Pt2IrZn (Cmmm)

Pt2IrZn was modelled from Pt2NiZn (Cmmm) by replacing Ni by Ir.

How was it computed?
Structure relaxed by r2SCAN in our DFT code. Relaxed separately: the hybrid HSE06 (our DFT code).

Computing times, on virtual CPUs of a shared AMD EPYC server
Method | k-points | One run
r2SCAN (our DFT code) | 9×9×14 | 49 s on 1 CPU
rSCAN (VASP) | 9×9×14 | not given
HSE12s (our DFT code) | 7×7×11 | 39 s on 4 CPUs
HSE06 (our DFT code) | 7×7×11 | 30 s on 4 CPUs
One run is the wall time to compute the 4-atom cell from scratch, at fixed geometry with those k-points, plus any analysis of its bands, orbitals and charges, which differs between methods.

The plasma energy is the unscreened one, from the bands' slopes on the Fermi surface, which was sampled on a fine grid of its own, and not on the k-mesh. It is not the plasmon's energy, which is shifted by transitions between bands. Among metals that have been measured, Drude fits to optical data mostly come within 10% of such values for simple and noble metals. They are up to about 40% lower for transition metals and their compounds, and lower still for strongly correlated ones. The mean over directions is a root mean square. Spin-orbit coupling can matter with Ir and Pt: in tests on metals with 5d elements, it lowered the plasma energy by 5% typically and 17% at most. The resistivity is only the part that phonons cause in a perfect, ordered crystal, by the Boltzmann equation with harmonic phonons and no thermal expansion. In tests, half of 74 compounds measured 1.1 to 2 times r2SCAN's value, or 1.2 to 2.1 times PBEsol's, in part from their defects. A quarter measured more, carbides often several times as much, and a few about a third less than was computed. Spin-orbit coupling is left out, and can matter with Ir or Pt: in tests with Ta, W, Re, Ir and Pt, leaving it out put the resistivity 4 to 36% low. The mean over directions is the inverse of the mean conductivity, and is near a polycrystal's value. HSE06 tends to make a metal's bands too wide and its moments too large, so a GGA is often nearer to measurement.

What does the calculation predict?
Property | Method and value
Formation energy (eV/atom) | r2SCAN gives −0.269, HSE06 gives −0.324
Volume per atom (Å³) | r2SCAN gives 14.50, HSE06 gives 14.41
Resistivity from phonons at 300 K (mean over directions), in μΩ cm | r2SCAN gives 8.89
Drude plasma energy (mean over directions), in eV | r2SCAN gives 7.37

It has no band gap in r2SCAN, and the states at the Fermi level are mainly Ir d and Pt d. It has none in HSE12s or HSE06 either. VdW-DF2 in the program VASP disagrees on the volume per atom, giving 16.39 Å³.

What is known of its stability?
At 0 K, r2SCAN finds no imaginary vibration in a supercell of 180 atoms.

Where are the atoms?
The crystal is orthorhombic (Cmmm). Its primitive cell in POSCAR format:
Pt2IrZn
1.0
2.7689 -3.8151 0
2.7689 3.8151 0
0 0 2.7452
Ir Zn Pt
1 1 2
Direct
0 0 0
0.5 0.5 0
0 0.5 0.5
0.5 0 0.5